Relaxed structures: Ca3PCl3

In Ca3PCl3, every P atom was replaced by As or Sb. Each began in the structure of Ca3PCl3, and the atoms and the lattice relaxed within its symmetry.

Ca3PCl3 (Pm-3m), relaxed in SCAN (VASP):
{"group": "Pm-3m", "cell": {"a": 5.667}, "sites": [["Ca", "3d", 0, 0, 0.5], ["Cl", "3c", 0, 0.5, 0.5], ["P", "1a", 0, 0, 0]]}

Ca3AsCl3 (Pm-3m), relaxed in PBEsol (VASP):
{"group": "Pm-3m", "cell": {"a": 5.691}, "sites": [["As", "1a", 0, 0, 0], ["Ca", "3d", 0, 0, 0.5], ["Cl", "3c", 0, 0.5, 0.5]]}

Ca3AsCl3 (Pm-3m), relaxed in LDA (GPAW):
{"group": "Pm-3m", "cell": {"a": 5.6}, "sites": [["As", "1a", 0, 0, 0], ["Ca", "3d", 0, 0, 0.5], ["Cl", "3c", 0, 0.5, 0.5]]}

Ca3AsCl3 (Pm-3m), relaxed in SCAN (VASP):
{"group": "Pm-3m", "cell": {"a": 5.728}, "sites": [["As", "1a", 0, 0, 0], ["Ca", "3d", 0, 0, 0.5], ["Cl", "3c", 0, 0.5, 0.5]]}

Ca3SbCl3 (Pm-3m), relaxed in SCAN (VASP):
{"group": "Pm-3m", "cell": {"a": 5.936}, "sites": [["Ca", "3d", 0, 0, 0.5], ["Cl", "3c", 0, 0.5, 0.5], ["Sb", "1a", 0, 0, 0]]}

Ca3SbCl3 (Pm-3m), relaxed in LDA (CP2K):
{"group": "Pm-3m", "cell": {"a": 5.811}, "sites": [["Ca", "3d", 0, 0, 0.5], ["Cl", "3c", 0, 0.5, 0.5], ["Sb", "1a", 0, 0, 0]]}

Ca3AsCl3 (Pm-3m), held on the lattice of Ca3PCl3, relaxed in PBEsol (VASP):
{"group": "Pm-3m", "cell": {"a": 5.626}, "sites": [["As", "1a", 0, 0, 0], ["Ca", "3d", 0, 0, 0.5], ["Cl", "3c", 0, 0.5, 0.5]]}

Ca3AsCl3 (Pm-3m), held on the lattice of Ca3PCl3, relaxed in SCAN (VASP):
{"group": "Pm-3m", "cell": {"a": 5.668}, "sites": [["As", "1a", 0, 0, 0], ["Ca", "3d", 0, 0, 0.5], ["Cl", "3c", 0, 0.5, 0.5]]}

Ca3AsCl3 (Pm-3m), held on the lattice of Ca3PCl3, relaxed in LDA (CP2K):
{"group": "Pm-3m", "cell": {"a": 5.57}, "sites": [["As", "1a", 0, 0, 0], ["Ca", "3d", 0, 0, 0.5], ["Cl", "3c", 0, 0.5, 0.5]]}
